Relaxed structures: SrNbO3

Biaxial strain was applied to SrNbO3 in the (110) plane. Positive strain is tensile. The atoms and the rest of the lattice relaxed, so that the only stress is the imposed one.

SrNbO3 (Pm-3m), -0.75% biaxial strain in the (110) plane, relaxed in PBEsol (Quantum ESPRESSO):
{"group": "Cmmm", "cell": {"a": 5.641, "b": 5.723, "c": 3.989}, "sites": [["Nb", "2c", 0, 0.5, 0.5], ["O", "2b", 0, 0.5, 0], ["O", "4f", 0.25, 0.25, 0.5], ["Sr", "2a", 0, 0, 0]]}

SrNbO3 (Pm-3m), -1.5% biaxial strain in the (110) plane, relaxed in PBEsol (Quantum ESPRESSO):
{"group": "Cmmm", "cell": {"a": 5.598, "b": 5.762, "c": 3.959}, "sites": [["Nb", "2c", 0, 0.5, 0.5], ["O", "2b", 0, 0.5, 0], ["O", "4f", 0.25, 0.25, 0.5], ["Sr", "2a", 0, 0, 0]]}

SrNbO3 (Pm-3m), -2.25% biaxial strain in the (110) plane, relaxed in PBEsol (Quantum ESPRESSO):
{"group": "Cmmm", "cell": {"a": 5.556, "b": 5.803, "c": 3.928}, "sites": [["Nb", "2c", 0, 0.5, 0.5], ["O", "2b", 0, 0.5, 0], ["O", "4f", 0.25, 0.25, 0.5], ["Sr", "2a", 0, 0, 0]]}

SrNbO3 (Pm-3m), -2.25% biaxial strain in the (110) plane, other dimensions held, relaxed in PBEsol (Quantum ESPRESSO):
{"group": "Cmmm", "cell": {"a": 5.556, "b": 5.684, "c": 3.928}, "sites": [["Nb", "2c", 0, 0.5, 0.5], ["O", "2b", 0, 0.5, 0], ["O", "4f", 0.25, 0.25, 0.5], ["Sr", "2a", 0, 0, 0]]}
